Relaxed structures: GeSi6

In GeSi6, every Ge atom was replaced by C or Sn. Each began in the structure of GeSi6, and the atoms and the lattice relaxed within its symmetry.

CSi6 (R3m), relaxed in PBE (VASP):
{"group": "R3m", "cell": {"a": 3.656, "c": 63.424}, "sites": [["C", "3a", 0, 0, 0.5305], ["C", "3a", 0, 0, 0.8252], ["Si", "3a", 0, 0, 0.0769], ["Si", "3a", 0, 0, 0.1139], ["Si", "3a", 0, 0, 0.2059], ["Si", "3a", 0, 0, 0.243], ["Si", "3a", 0, 0, 0.3591], ["Si", "3a", 0, 0, 0.3962], ["Si", "3a", 0, 0, 0.5007], ["Si", "3a", 0, 0, 0.6413], ["Si", "3a", 0, 0, 0.6784], ["Si", "3a", 0, 0, 0.795], ["Si", "3a", 0, 0, 0.9235], ["Si", "3a", 0, 0, 0.9607]]}

SnSi6 (R3m), relaxed in PBE (VASP):
{"group": "R3m", "cell": {"a": 3.978, "c": 68.585}, "sites": [["Si", "3a", 0, 0, 0.0335], ["Si", "3a", 0, 0, 0.0681], ["Si", "3a", 0, 0, 0.2198], ["Si", "3a", 0, 0, 0.3214], ["Si", "3a", 0, 0, 0.356], ["Si", "3a", 0, 0, 0.4997], ["Si", "3a", 0, 0, 0.6094], ["Si", "3a", 0, 0, 0.6439], ["Si", "3a", 0, 0, 0.7457], ["Si", "3a", 0, 0, 0.78], ["Si", "3a", 0, 0, 0.8972], ["Si", "3a", 0, 0, 0.9318], ["Sn", "3a", 0, 0, 0.1816], ["Sn", "3a", 0, 0, 0.4619]]}

SnSi6 (R3m), held on the lattice of GeSi6, relaxed in PBE (VASP):
{"group": "R3m", "cell": {"a": 3.893, "c": 66.7}, "sites": [["Si", "3a", 0, 0, 0.0332], ["Si", "3a", 0, 0, 0.068], ["Si", "3a", 0, 0, 0.2202], ["Si", "3a", 0, 0, 0.3212], ["Si", "3a", 0, 0, 0.356], ["Si", "3a", 0, 0, 0.4997], ["Si", "3a", 0, 0, 0.6093], ["Si", "3a", 0, 0, 0.644], ["Si", "3a", 0, 0, 0.7453], ["Si", "3a", 0, 0, 0.7797], ["Si", "3a", 0, 0, 0.8973], ["Si", "3a", 0, 0, 0.9321], ["Sn", "3a", 0, 0, 0.182], ["Sn", "3a", 0, 0, 0.462]]}
